Relaxed structures: Ir2AgCu2Al5

One point defect at a time was put into Ir2AgCu2Al5: Al vacancy (next to 2 Ag, 2 Al, 3 Cu and 3 Ir); Cu vacancy (10-fold site). The perfect cell has 30 atoms. Its lattice was held, and the atoms relaxed.

Ir2AgCu2Al5 (Cm), relaxed in PBE (VASP):
{"group": "Cm", "cell": {"a": 12.446, "b": 4.198, "c": 7.012, "beta": 122.46}, "sites": [["Ag", "2a", 0.245, 0.5, 0.719], ["Al", "2a", 0.1287, 0.5, 0.2406], ["Al", "2a", 0.1491, 0, 0.8601], ["Al", "2a", 0.3289, 0.5, 0.1522], ["Al", "2a", 0.3937, 0, 0.7507], ["Al", "2a", 0.4922, 0, 0.4748], ["Cu", "2a", 0.0984, 0, 0.4418], ["Cu", "2a", 0.4939, 0.5, 0.0168], ["Ir", "2a", 0.2506, 0, 0.2712], ["Ir", "2a", 0.4195, 0.5, 0.5729]]}

A neutral Al vacancy (next to 2 Ag, 2 Al, 3 Cu and 3 Ir) in Ir2AgCu2Al5 (Cm), 30-atom cell, relaxed in PBE (VASP):
29
Lattice="-3.9244 0 5.8111 6.2205 -6.2976 0.1704 6.2205 6.2976 0.1704" pbc="T T T"
Al 3.839 2.099 0.929
Al 3.809 -2.055 0.964
Al 10.03 -0.044 1.135
Al 6.629 0.014 1.697
Ag 2.021 0.128 1.72
Al 6.629 4.184 1.697
Ag 8.242 -2.227 1.89
Ag 8.321 2.099 1.891
Ir -0.666 -0.062 2.53
Ir 5.554 -2.038 2.7
Ir 5.563 2.099 2.7
Al 4.412 -4.198 2.948
Al 4.255 0.003 3.231
Al 4.255 4.196 3.231
Cu 2.818 -2.118 3.407
Cu 2.833 2.099 3.436
Cu 9.039 0.018 3.578
Ir 0.204 2.099 4.314
Ir 0.247 -2.114 4.368
Al 1.627 -4.198 4.467
Al 1.602 0.025 4.473
Ir 6.468 0.015 4.538
Al 1.602 4.173 4.473
Al -1.252 0.018 4.99
Al 4.969 -2.117 5.16
Al 5.001 2.099 5.169
Cu 2.409 -2.005 5.906
Cu 2.432 2.099 5.908
Cu 2.409 6.203 5.906

A neutral Cu vacancy (10-fold site) in Ir2AgCu2Al5 (Cm), 30-atom cell, relaxed in PBE (VASP):
29
Lattice="-3.9244 0 5.8111 6.2205 -6.2976 0.1704 6.2205 6.2976 0.1704" pbc="T T T"
Al 3.775 -2.118 0.935
Al 3.775 2.118 0.935
Al 10.312 0 0.999
Al 6.464 0 1.563
Al 6.549 -4.22 1.693
Ag 1.999 0 1.666
Al 6.549 4.22 1.693
Ag 8.276 -2.037 1.891
Ag 8.276 2.037 1.891
Ir -0.684 0 2.577
Ir 5.512 -2.102 2.678
Ir 5.512 2.102 2.678
Al 4.226 0 3.205
Al 4.234 -4.195 3.26
Al 4.234 4.195 3.26
Cu 2.782 -2.095 3.37
Cu 2.782 2.095 3.37
Cu 9.064 0 3.616
Ir 0.245 -2.118 4.322
Ir 0.245 2.118 4.322
Ir 6.501 0 4.404
Al 1.647 -4.229 4.548
Al 1.664 0 4.537
Al 1.647 4.229 4.548
Al -1.111 0 5.046
Al 5.045 -2.062 5.164
Al 5.045 2.062 5.164
Cu 2.43 -2.161 5.889
Cu 2.43 2.161 5.889
